Relaxed structures: Hg2AsF

Hydrostatic pressure was applied to Hg2AsF. The atoms and the lattice relaxed at each pressure.

Hg2AsF (R3m), at 1 GPa, relaxed in PBE (Quantum ESPRESSO):
{"group": "R3m", "cell": {"a": 4.452, "c": 18.016}, "sites": [["As", "3a", 0, 0, 0.361], ["F", "3a", 0, 0, 0.8735], ["Hg", "3a", 0, 0, 0.0123], ["Hg", "3a", 0, 0, 0.5033]]}

Hg2AsF (R3m), at 2 GPa, relaxed in PBE (Quantum ESPRESSO):
{"group": "R3m", "cell": {"a": 4.449, "c": 17.23}, "sites": [["As", "3a", 0, 0, 0.6409], ["F", "3a", 0, 0, 0.1306], ["Hg", "3a", 0, 0, 0.4922], ["Hg", "3a", 0, 0, 0.9864]]}

Hg2AsF (R3m), at 3 GPa, relaxed in PBE (Quantum ESPRESSO):
{"group": "R3m", "cell": {"a": 4.557, "c": 13.712}, "sites": [["As", "3a", 0, 0, 0.6349], ["F", "3a", 0, 0, 0.1752], ["Hg", "3a", 0, 0, 0.4475], ["Hg", "3a", 0, 0, 0.9923]]}

Hg2AsF (R3m), at 4 GPa, relaxed in PBE (Quantum ESPRESSO):
{"group": "R3m", "cell": {"a": 4.558, "c": 13.407}, "sites": [["As", "3a", 0, 0, 0.3643], ["F", "3a", 0, 0, 0.8216], ["Hg", "3a", 0, 0, 0.009], ["Hg", "3a", 0, 0, 0.5552]]}
